Relaxed structures: Ca3La5Se8

One point defect at a time was put into Ca3La5Se8: Ca vacancy; La vacancy (site 3 of 3). The perfect cell has 32 atoms. Its lattice was held, and the atoms relaxed.

Ca3La5Se8 (R-3m), relaxed in r2SCAN (VASP):
{"group": "R-3m", "cell": {"a": 8.521, "c": 21.059}, "sites": [["Ca", "9d", 0, 0.5, 0.5], ["La", "3a", 0, 0, 0], ["La", "3b", 0, 0, 0.5], ["La", "9e", 0, 0.5, 0], ["Se", "6c", 0, 0, 0.2463], ["Se", "18h", 0.006, 0.503, 0.7529]]}

Ca3La5Se8 (R-3m), relaxed in PBEsol (VASP):
{"group": "R-3m", "cell": {"a": 8.411, "c": 20.768}, "sites": [["Ca", "9d", 0, 0.5, 0.5], ["La", "3a", 0, 0, 0], ["La", "3b", 0, 0, 0.5], ["La", "9e", 0, 0.5, 0], ["Se", "6c", 0, 0, 0.2464], ["Se", "18h", 0.0057, 0.5029, 0.7528]]}

A neutral Ca vacancy in Ca3La5Se8 (R-3m), 32-atom cell, relaxed in r2SCAN (VASP):
{"group": "C2/m", "cell": {"a": 14.759, "b": 8.521, "c": 14.876, "beta": 109.31}, "sites": [["Ca", "2a", 0, 0, 0], ["Ca", "4e", 0.25, 0.25, 0], ["Ca", "4f", 0.25, 0.25, 0.5], ["La", "2b", 0, 0.5, 0], ["La", "2c", 0, 0, 0.5], ["La", "4i", 0.2481, 0.5, 0.7476], ["La", "4i", 0.2483, 0.5, 0.2482], ["La", "8j", 0.0006, 0.253, 0.2525], ["Se", "4i", 0.1256, 0, 0.8797], ["Se", "4i", 0.1287, 0.5, 0.3772], ["Se", "4i", 0.129, 0, 0.3794], ["Se", "4i", 0.1295, 0.5, 0.8791], ["Se", "8j", 0.1246, 0.2441, 0.1209], ["Se", "8j", 0.1269, 0.2482, 0.6236]]}

A neutral Ca vacancy in Ca3La5Se8 (R-3m), 32-atom cell, relaxed in PBEsol (VASP):
{"group": "C2/m", "cell": {"a": 14.569, "b": 8.411, "c": 14.672, "beta": 109.33}, "sites": [["Ca", "2a", 0, 0, 0], ["Ca", "4e", 0.25, 0.25, 0], ["Ca", "4f", 0.25, 0.25, 0.5], ["La", "2b", 0, 0.5, 0], ["La", "2c", 0, 0, 0.5], ["La", "4i", 0.2484, 0.5, 0.7479], ["La", "4i", 0.2488, 0.5, 0.2489], ["La", "8j", 0.0006, 0.2524, 0.2523], ["Se", "4i", 0.1257, 0, 0.8796], ["Se", "4i", 0.1278, 0.5, 0.3779], ["Se", "4i", 0.1289, 0, 0.3793], ["Se", "4i", 0.1292, 0.5, 0.8789], ["Se", "8j", 0.1247, 0.2445, 0.1212], ["Se", "8j", 0.126, 0.2501, 0.6228]]}

A neutral La vacancy (site 3 of 3) in Ca3La5Se8 (R-3m), 32-atom cell, relaxed in r2SCAN (VASP):
{"group": "C2/m", "cell": {"a": 14.759, "b": 8.521, "c": 14.876, "beta": 109.31}, "sites": [["Ca", "4i", 0.2497, 0.5, 0.7492], ["Ca", "8j", 0.0004, 0.2457, 0.2545], ["La", "2a", 0, 0, 0], ["La", "2b", 0, 0.5, 0], ["La", "2d", 0, 0.5, 0.5], ["La", "4e", 0.25, 0.25, 0], ["La", "4f", 0.25, 0.25, 0.5], ["La", "4i", 0.2475, 0, 0.7482], ["Se", "4i", 0.1205, 0, 0.8707], ["Se", "4i", 0.1216, 0.5, 0.3714], ["Se", "4i", 0.1221, 0.5, 0.8695], ["Se", "4i", 0.1273, 0, 0.3713], ["Se", "8j", 0.1248, 0.2473, 0.1295], ["Se", "8j", 0.1264, 0.2558, 0.6285]]}

A neutral La vacancy (site 3 of 3) in Ca3La5Se8 (R-3m), 32-atom cell, relaxed in PBEsol (VASP):
{"group": "C2/m", "cell": {"a": 14.569, "b": 8.411, "c": 14.672, "beta": 109.33}, "sites": [["Ca", "4i", 0.2495, 0.5, 0.7486], ["Ca", "8j", 0.0004, 0.2461, 0.2541], ["La", "2a", 0, 0, 0], ["La", "2b", 0, 0.5, 0], ["La", "2d", 0, 0.5, 0.5], ["La", "4e", 0.25, 0.25, 0], ["La", "4f", 0.25, 0.25, 0.5], ["La", "4i", 0.2478, 0, 0.7484], ["Se", "4i", 0.1207, 0, 0.871], ["Se", "4i", 0.1216, 0.5, 0.3714], ["Se", "4i", 0.1223, 0.5, 0.8695], ["Se", "4i", 0.1265, 0, 0.3719], ["Se", "8j", 0.1249, 0.2471, 0.1294], ["Se", "8j", 0.1257, 0.2542, 0.6277]]}
